Relaxed structures: PtAg3

In PtAg3, one Pt atom in 8 was replaced by Er or Lu. All runs used one cell of 32 atoms, in which the atoms and the lattice relaxed.

Lu substituting for Pt in PtAg3 (Pm-3m), 1 in 8, relaxed in r2SCAN (VASP):
{"group": "Pm-3m", "cell": {"a": 8.156}, "sites": [["Ag", "12i", 0, 0.2545, 0.2545], ["Ag", "12j", 0.2514, 0.2514, 0.5], ["Lu", "1a", 0, 0, 0], ["Pt", "1b", 0.5, 0.5, 0.5], ["Pt", "3c", 0, 0.5, 0.5], ["Pt", "3d", 0, 0, 0.5]]}

Lu substituting for Pt in PtAg3 (Pm-3m), 1 in 8, relaxed in PBEsol (VASP):
{"group": "Pm-3m", "cell": {"a": 8.06}, "sites": [["Ag", "12i", 0, 0.2545, 0.2545], ["Ag", "12j", 0.2513, 0.2513, 0.5], ["Lu", "1a", 0, 0, 0], ["Pt", "1b", 0.5, 0.5, 0.5], ["Pt", "3c", 0, 0.5, 0.5], ["Pt", "3d", 0, 0, 0.5]]}
